Relaxed structures: Ge3Si3N8

One point defect at a time was put into Ge3Si3N8: Si vacancy (4-fold site); Ge-on-Si antisite (4-fold site). The perfect cell has 28 atoms. Its lattice was held, and the atoms relaxed.

Ge3Si3N8 (R-3m), relaxed in LDA (CP2K):
{"group": "R-3m", "cell": {"a": 5.604, "c": 13.709}, "sites": [["Ge", "9d", 0, 0.5, 0.5], ["N", "6c", 0, 0, 0.2447], ["N", "18h", 0.0167, 0.5084, 0.7482], ["Si", "3a", 0, 0, 0], ["Si", "6c", 0, 0, 0.3737]]}

A neutral Ge-on-Si antisite (4-fold site) in Ge3Si3N8 (R-3m), 28-atom cell, relaxed in r2SCAN (VASP):
28
Lattice="-5.6448 0 0 2.8224 -4.8886 0 2.8224 -1.6295 9.2128" pbc="T T T"
Si -2.822 -1.63 0.556
N -2.822 -3.336 1.122
N -4.301 -0.776 1.122
N -1.344 -0.776 1.122
N 0 -3.259 1.293
Ge -1.415 -4.076 2.318
Ge 1.415 -4.076 2.318
Ge 0 -1.626 2.318
N 2.822 -4.889 3.398
N 0 -4.815 3.492
N -1.348 -2.481 3.492
N 1.348 -2.481 3.492
Si -2.822 -1.63 4.051
Si 0 -3.259 4.604
Si 2.822 -4.889 5.167
N -1.347 -4.037 5.73
N 1.347 -4.037 5.73
N 0 -1.704 5.73
N -2.822 -1.63 5.802
Ge 0 -4.892 6.895
Ge -1.414 -2.443 6.895
Ge 1.414 -2.443 6.895
N 0 -3.259 7.997
N 1.294 -5.771 8.062
N 4.351 -5.771 8.062
N 2.822 -3.123 8.062
Ge 2.822 -4.889 8.652
Si -2.822 -1.63 9.21

A neutral Ge-on-Si antisite (4-fold site) in Ge3Si3N8 (R-3m), 28-atom cell, relaxed in PBEsol (Quantum ESPRESSO):
28
Lattice="-5.654 0 0 2.827 -4.8965 0 2.827 -1.6322 9.2263" pbc="T T T"
Si -2.827 -1.632 0.558
N -2.827 -3.343 1.122
N -4.309 -0.777 1.122
N -1.345 -0.777 1.122
N 0 -3.264 1.294
Ge -1.417 -4.082 2.321
Ge 1.417 -4.082 2.321
Ge 0 -1.628 2.321
N 2.827 -4.896 3.401
N 0 -4.821 3.498
N -1.348 -2.486 3.498
N 1.348 -2.486 3.498
Si -2.827 -1.632 4.056
Si 0 -3.264 4.611
Si 2.827 -4.896 5.175
N -1.348 -4.042 5.736
N 1.348 -4.042 5.736
N 0 -1.708 5.736
N -2.827 -1.632 5.813
Ge 0 -4.899 6.906
Ge -1.416 -2.447 6.906
Ge 1.416 -2.447 6.906
N 0 -3.264 8.007
N 1.296 -5.781 8.076
N 4.358 -5.781 8.076
N 2.827 -3.128 8.076
Ge 2.827 -4.896 8.664
Si 2.827 -1.632 9.225

A neutral Ge-on-Si antisite (4-fold site) in Ge3Si3N8 (R-3m), 28-atom cell, relaxed in LDA (CP2K):
28
Lattice="-5.6038 0 0 2.8019 -4.8531 0 2.8019 -1.6177 9.1394" pbc="T T T"
Si -2.802 -1.618 0.553
N -2.802 -3.316 1.116
N -4.273 -0.768 1.116
N -1.331 -0.768 1.116
N 0 -3.235 1.282
Ge -1.403 -4.045 2.298
Ge 1.403 -4.045 2.298
Ge 0 -1.615 2.298
N 2.802 -4.853 3.359
N 0 -4.775 3.46
N -1.333 -2.466 3.46
N 1.333 -2.466 3.46
Si -2.802 -1.618 4.018
Si 0 -3.235 4.569
Si 2.802 -4.853 5.125
N -1.333 -4.005 5.688
N 1.333 -4.005 5.688
N 0 -1.696 5.688
N -2.802 -1.618 5.767
Ge 0 -4.856 6.843
Ge -1.404 -2.425 6.843
Ge 1.404 -2.425 6.843
N 0 -3.235 7.925
N 1.287 -5.728 7.997
N 4.317 -5.728 7.997
N 2.802 -3.103 7.997
Ge 2.802 -4.853 8.582
Si 2.802 -1.618 9.137
